Relaxed structures: Hf4TiN5

Shear strain was applied to Hf4TiN5 between [010] and [001]. The strain is the decrease of the right angle between them, in hundredths of a radian. Indices refer to the conventional cell of the ordered crystal (C2/m). On the cubic axes of the simpler crystal in which Ti and Hf aren't told apart, [001] is of the type <111> and [010] is of the type <110>. Only the atoms relaxed in the strained cells.

Hf4TiN5 (C2/m), relaxed in SCAN (VASP):
{"group": "C2/m", "cell": {"a": 10.46, "b": 3.148, "c": 7.713, "beta": 119.48}, "sites": [["Hf", "4i", 0.0968, 0.5, 0.891], ["Hf", "4i", 0.2059, 0, 0.3053], ["N", "2a", 0, 0, 0], ["N", "4i", 0.0994, 0.5, 0.4003], ["N", "4i", 0.2008, 0, 0.8002], ["Ti", "2c", 0, 0, 0.5]]}

Hf4TiN5 (C2/m), relaxed in PBE (SIESTA):
{"group": "C2/m", "cell": {"a": 10.568, "b": 3.183, "c": 7.798, "beta": 119.47}, "sites": [["Hf", "4i", 0.0973, 0.5, 0.8922], ["Hf", "4i", 0.2049, 0, 0.305], ["N", "2a", 0, 0, 0], ["N", "4i", 0.0985, 0.5, 0.4013], ["N", "4i", 0.1997, 0, 0.7983], ["Ti", "2c", 0, 0, 0.5]]}

Hf4TiN5 (C2/m), +1.5% shear strain between [010] and [001], relaxed in PBEsol (VASP):
{"group": "P-1", "cell": {"a": 3.143, "b": 5.436, "c": 7.013, "alpha": 97.79, "beta": 102.3, "gamma": 106.38}, "sites": [["Hf", "2i", 0.0996, 0.8968, 0.3044], ["Hf", "2i", 0.2954, 0.6973, 0.8933], ["N", "1a", 0, 0, 0], ["N", "2i", 0.1985, 0.7951, 0.5985], ["N", "2i", 0.4014, 0.6013, 0.2024], ["Ti", "1h", 0.5, 0.5, 0.5]]}

Hf4TiN5 (C2/m), +1.5% shear strain between [010] and [001], relaxed in PBE (SIESTA):
{"group": "P-1", "cell": {"a": 3.183, "b": 5.507, "c": 7.103, "alpha": 97.78, "beta": 102.3, "gamma": 106.38}, "sites": [["Hf", "2i", 0.0991, 0.8953, 0.305], ["Hf", "2i", 0.2947, 0.6976, 0.8921], ["N", "1a", 0, 0, 0], ["N", "2i", 0.1986, 0.7957, 0.5987], ["N", "2i", 0.4009, 0.601, 0.2017], ["Ti", "1h", 0.5, 0.5, 0.5]]}

Hf4TiN5 (C2/m), +3% shear strain between [010] and [001], relaxed in PBEsol (VASP):
{"group": "P-1", "cell": {"a": 3.143, "b": 5.425, "c": 6.996, "alpha": 98.1, "beta": 101.69, "gamma": 105.99}, "sites": [["Hf", "2i", 0.0987, 0.8968, 0.3044], ["Hf", "2i", 0.2956, 0.6973, 0.8933], ["N", "1a", 0, 0, 0], ["N", "2i", 0.2001, 0.7951, 0.5985], ["N", "2i", 0.4009, 0.6013, 0.2024], ["Ti", "1h", 0.5, 0.5, 0.5]]}

Hf4TiN5 (C2/m), +3% shear strain between [010] and [001], relaxed in SCAN (VASP):
{"group": "P-1", "cell": {"a": 3.148, "b": 5.44, "c": 7.01, "alpha": 98.12, "beta": 101.68, "gamma": 105.97}, "sites": [["Hf", "2i", 0.0973, 0.8936, 0.3053], ["Hf", "2i", 0.2945, 0.6974, 0.8909], ["N", "1a", 0, 0, 0], ["N", "2i", 0.2027, 0.7985, 0.5997], ["N", "2i", 0.3993, 0.6014, 0.1996], ["Ti", "1h", 0.5, 0.5, 0.5]]}

Hf4TiN5 (C2/m), +3% shear strain between [010] and [001], relaxed in PBE (SIESTA):
{"group": "P-1", "cell": {"a": 3.184, "b": 5.496, "c": 7.086, "alpha": 98.09, "beta": 101.69, "gamma": 105.99}, "sites": [["Hf", "2i", 0.0983, 0.8952, 0.3049], ["Hf", "2i", 0.2949, 0.6973, 0.8919], ["N", "1a", 0, 0, 0], ["N", "2i", 0.2002, 0.7957, 0.5987], ["N", "2i", 0.4005, 0.6011, 0.2016], ["Ti", "1h", 0.5, 0.5, 0.5]]}

Hf4TiN5 (C2/m), +4.5% shear strain between [010] and [001], relaxed in PBEsol (VASP):
{"group": "P-1", "cell": {"a": 3.144, "b": 5.414, "c": 6.979, "alpha": 98.4, "beta": 101.08, "gamma": 105.6}, "sites": [["Hf", "2i", 0.0978, 0.8968, 0.3044], ["Hf", "2i", 0.2957, 0.6974, 0.8932], ["N", "1a", 0, 0, 0], ["N", "2i", 0.2018, 0.7951, 0.5985], ["N", "2i", 0.4003, 0.6013, 0.2022], ["Ti", "1h", 0.5, 0.5, 0.5]]}

Hf4TiN5 (C2/m), +4.5% shear strain between [010] and [001], relaxed in PBE (SIESTA):
{"group": "P-1", "cell": {"a": 3.184, "b": 5.485, "c": 7.069, "alpha": 98.4, "beta": 101.08, "gamma": 105.6}, "sites": [["Hf", "2i", 0.0972, 0.8951, 0.3049], ["Hf", "2i", 0.2951, 0.6975, 0.8919], ["N", "1a", 0, 0, 0], ["N", "2i", 0.2021, 0.7957, 0.5987], ["N", "2i", 0.3998, 0.601, 0.2015], ["Ti", "1h", 0.5, 0.5, 0.5]]}
